Relaxed structures: TiTaMo2

Films of TiTaMo2 with (010) faces were cut to different thicknesses. Each has the bulk's composition, and bare surfaces. Indices refer to the conventional cell of the ordered crystal (Imm2). The in-plane lattice was held at the bulk's, and all atoms relaxed.

The (010) surface of TiTaMo2 (Imm2), 4.4 Å film, relaxed in PBEsol (VASP):
8
Lattice="9.0915 0 0 0 3.1574 0 0 0 15.2195" pbc="T T F"
Ta 6.925 0 6.505
Ti 4.453 1.579 6.503
Mo 2.178 0 6.691
Mo 0.08 1.579 6.711
Mo 4.626 0 8.509
Mo 6.724 1.579 8.529
Ti 8.999 0 8.717
Ta 2.38 1.579 8.714

The (010) surface of TiTaMo2 (Imm2), 6.7 Å film, relaxed in PBEsol (VASP):
12
Lattice="9.0915 0 0 0 3.1574 0 0 0 17.4389" pbc="T T F"
Mo 2.147 0 6.545
Ta 6.956 0 6.547
Mo 0.086 1.579 6.549
Ti 4.446 1.579 6.602
Mo 4.588 0 8.719
Ti 9.057 0 8.719
Ta 2.276 1.579 8.719
Mo 6.814 1.579 8.719
Ti 4.446 1.579 10.837
Mo 2.147 0 10.894
Ta 6.956 0 10.892
Mo 0.086 1.579 10.89

The (010) surface of TiTaMo2 (Imm2), 8.9 Å film, relaxed in PBEsol (VASP):
16
Lattice="9.0915 0 0 0 3.1574 0 0 0 19.6584" pbc="T T F"
Ta 6.985 0 6.55
Mo 2.129 0 6.606
Mo 0.099 1.579 6.6
Ti 4.421 1.579 6.591
Mo 4.593 0 8.65
Mo 6.797 1.579 8.663
Ti 9.046 0 8.782
Ta 2.296 1.579 8.758
Ta 6.842 0 10.901
Ti 4.5 1.579 10.876
Mo 2.251 0 10.996
Mo 0.047 1.579 11.009
Mo 4.645 0 13.058
Ti 8.967 0 13.068
Ta 2.439 1.579 13.109
Mo 6.675 1.579 13.052
